Relaxed structures: BaAg2Al

Films of BaAg2Al were cut with (10-10) or (11-20) faces. Each has the bulk's composition, and bare surfaces. Indices refer to the conventional cell of the ordered crystal (R-3m). The in-plane lattice was held at the bulk's, and all atoms relaxed.

BaAg2Al (R-3m), relaxed in r2SCAN:
{"group": "R-3m", "cell": {"a": 4.614, "c": 17.504}, "sites": [["Ag", "6c", 0, 0, 0.1941], ["Al", "3b", 0, 0, 0.5], ["Ba", "3a", 0, 0, 0]]}

BaAg2Al (R-3m), relaxed in r2SCAN+D3(BJ):
{"group": "R-3m", "cell": {"a": 4.585, "c": 17.32}, "sites": [["Ag", "6c", 0, 0, 0.1951], ["Al", "3b", 0, 0, 0.5], ["Ba", "3a", 0, 0, 0]]}

The (10-10) surface of BaAg2Al (R-3m), 7.9 Å film, relaxed in r2SCAN:
24
Lattice="4.6138 0 0 0 17.5028 0 0 0 19.5879" pbc="T T F"
Ag 2.307 2.557 6.617
Ba 2.307 5.833 6.619
Ag 2.307 9.192 6.57
Al 2.307 14.352 6.692
Ag 0 8.15 7.737
Ba 0 11.614 7.669
Al 0 3.246 7.792
Ag 0 14.904 7.759
Ba 2.307 17.493 8.893
Al 2.307 8.692 9.169
Ag 2.307 3.515 9.262
Ag 2.307 14.034 9.274
Ag 0 2.319 10.326
Ag 0 9.304 10.314
Al 0 14.645 10.419
Ba 0 5.844 10.695
Al 2.307 2.588 11.796
Ag 2.307 8.433 11.829
Ba 2.307 11.724 11.919
Ag 2.307 15.188 11.851
Al 0 8.985 12.896
Ba 0 0.001 12.969
Ag 0 3.277 12.971
Ag 0 14.145 13.018

The (10-10) surface of BaAg2Al (R-3m), 7.9 Å film, relaxed in PBEsol:
24
Lattice="4.565 0 0 0 17.2196 0 0 0 19.5879" pbc="T T F"
Ag 2.282 9.068 6.606
Ag 2.282 2.511 6.651
Ba 2.282 5.748 6.677
Al 2.282 14.043 6.696
Ba 0 11.415 7.735
Al 0 3.214 7.826
Ag 0 8.003 7.753
Ag 0 14.658 7.76
Ba 2.282 17.207 8.915
Al 2.282 8.482 9.173
Ag 2.282 3.487 9.267
Ag 2.282 13.802 9.276
Ag 0 2.253 10.321
Ag 0 9.158 10.312
Al 0 14.478 10.415
Ba 0 5.752 10.673
Al 2.282 2.526 11.762
Ag 2.282 8.302 11.828
Ag 2.282 14.956 11.835
Ba 2.282 11.545 11.853
Ag 0 3.228 12.937
Al 0 8.916 12.892
Ba 0 17.212 12.911
Ag 0 13.891 12.982

The (10-10) surface of BaAg2Al (R-3m), 7.9 Å film, relaxed in r2SCAN+D3(BJ):
24
Lattice="4.5855 0 0 0 17.3202 0 0 0 19.5879" pbc="T T F"
Ag 2.293 2.497 6.611
Ba 2.293 5.763 6.599
Ag 2.293 9.109 6.568
Al 2.293 14.241 6.684
Ag 0 8.056 7.749
Ba 0 11.505 7.673
Al 0 3.2 7.788
Ag 0 14.784 7.766
Ba 2.293 17.313 8.913
Al 2.293 8.619 9.167
Ag 2.293 3.483 9.254
Ag 2.293 13.865 9.267
Ag 0 2.29 10.333
Ag 0 9.228 10.321
Al 0 14.475 10.421
Ba 0 5.781 10.675
Al 2.293 2.574 11.8
Ag 2.293 8.31 11.822
Ag 2.293 15.037 11.839
Ba 2.293 11.589 11.915
Al 0 8.853 12.904
Ba 0 0.011 12.989
Ag 0 3.276 12.977
Ag 0 13.985 13.02

The (11-20) surface of BaAg2Al (R-3m), 11.4 Å film, relaxed in r2SCAN:
20
Lattice="7.9007 -0.0245 0 -2.4938 5.9089 0 0 0 22.1285" pbc="T T F"
Ba 2.703 2.942 6.322
Ag 5.196 0.704 6.547
Ag 0.21 5.18 6.547
Al -1.247 2.954 6.595
Ba 0 0 8.685
Al 3.95 -0.012 8.767
Ag 5.318 2.359 8.83
Ag 0.089 3.525 8.83
Ag 5.223 0.622 11.064
Ba 2.703 2.942 11.064
Al -1.247 2.954 11.064
Ag 0.184 5.262 11.064
Ag 5.318 2.359 13.298
Ag 0.089 3.525 13.298
Ba 0 0 13.443
Al 3.95 -0.012 13.361
Al -1.247 2.954 15.534
Ag 5.196 0.704 15.582
Ag 0.21 5.18 15.582
Ba 2.703 2.942 15.806

The (11-20) surface of BaAg2Al (R-3m), 11.4 Å film, relaxed in PBEsol:
20
Lattice="7.793 -0.0021 0 -2.4434 5.8243 0 0 0 22.1285" pbc="T T F"
Ba 2.675 2.911 6.414
Ag 5.132 0.696 6.568
Al -1.222 2.912 6.624
Ag 0.218 5.126 6.568
Ba 0 0 8.726
Al 3.897 -0.001 8.786
Ag 5.247 2.341 8.846
Ag 0.103 3.481 8.846
Ag 5.168 0.616 11.064
Al -1.222 2.912 11.064
Ba 2.675 2.911 11.064
Ag 0.182 5.207 11.064
Al 3.897 -0.001 13.342
Ag 5.247 2.341 13.283
Ag 0.103 3.481 13.283
Ba 0 0 13.403
Al -1.222 2.912 15.505
Ag 5.132 0.696 15.561
Ag 0.218 5.126 15.561
Ba 2.675 2.911 15.715

The (11-20) surface of BaAg2Al (R-3m), 11.4 Å film, relaxed in r2SCAN+D3(BJ):
20
Lattice="7.8338 -0.0073 0 -2.4601 5.8557 0 0 0 22.1285" pbc="T T F"
Ba 2.687 2.924 6.311
Ag 5.166 0.698 6.551
Al -1.23 2.928 6.594
Ag 0.208 5.151 6.551
Ba 0 0 8.701
Al 3.917 -0.004 8.771
Ag 5.269 2.356 8.833
Ag 0.104 3.492 8.833
Ag 5.191 0.619 11.064
Al -1.23 2.928 11.064
Ba 2.687 2.924 11.064
Ag 0.183 5.229 11.064
Ag 5.269 2.356 13.295
Ag 0.104 3.492 13.295
Ba 0 0 13.428
Al 3.917 -0.004 13.357
Al -1.23 2.928 15.535
Ag 5.166 0.698 15.578
Ag 0.208 5.151 15.578
Ba 2.687 2.924 15.818
